Computed properties of Cu2Al2SSe3 (P1)

Cu2Al2SSe3 was built from Cu2B2SSe3 (C2) by rearranging the S and Se atoms into a pattern of space group P1, then replacing B by Al.

The geometry is from r2SCAN (VASP, 520 eV cutoff). Single-point runs followed with the hybrid HSE06 (VASP). Values from PBEsol (Quantum ESPRESSO) follow a separate relaxation.

Computing times, on virtual CPUs of a shared AMD EPYC server
Method | k-points | One run
r2SCAN (VASP) | 4×4×4 | not given
r2SCAN (GPAW) | 4×4×4 | 20 min on 8 CPUs
PBEsol (Quantum ESPRESSO) | 4×4×4 | not given
HSE06 (VASP) | 3×3×2 | not given
One run is the wall time to compute the 16-atom cell from scratch, at fixed geometry with those k-points, plus any analysis of its bands, orbitals and charges, which differs between methods.

The formation energy's elemental references include the S8 molecule.

Property | r2SCAN | HSE06 | PBEsol
Band gap (eV) | 1.69 | 2.47 | 1.10
Formation energy (eV/atom) | −0.811 | n/a | −0.652
Volume per atom (Å³) | 20.73 | n/a | 20.38
Harmonic-mean electron mass (m_e) | 0.177 | n/a | 0.136

In r2SCAN the gap is direct; the valence edge is mainly Cu d and Se p.

At 0 K, the machine-learned potential PET-OMat-S+D3(BJ) finds no imaginary vibration in a supercell of 64 atoms.

The crystal is triclinic (P1). Its primitive cell in extended XYZ format, in Å:
16
Lattice="-6.1002 -2.7667 -0.1109 -3.5191 2.7521 -4.9908 2.5628 -5.5185 -4.889" pbc="T T T"
Al -3.075 -0.166 -3.095
Al -6.5 -2.953 -8.113
Al -4.128 -5.665 -6.888
Al -4.135 -0.14 -6.82
S -4.875 -1.438 -2.505
S -4.747 -4.319 -8.638
Se -2.296 -1.534 -7.433
Se -3.577 1.246 -4.957
Se -3.593 -4.306 -4.975
Se -1.178 -1.496 -3.68
Se 0.132 -4.303 -6.147
Se -6.005 -1.515 -6.246
Cu -1.723 -2.904 -5.55
Cu -4.322 -2.736 -0.678
Cu -5.392 -2.801 -4.265
Cu -2.984 -3.011 -9.235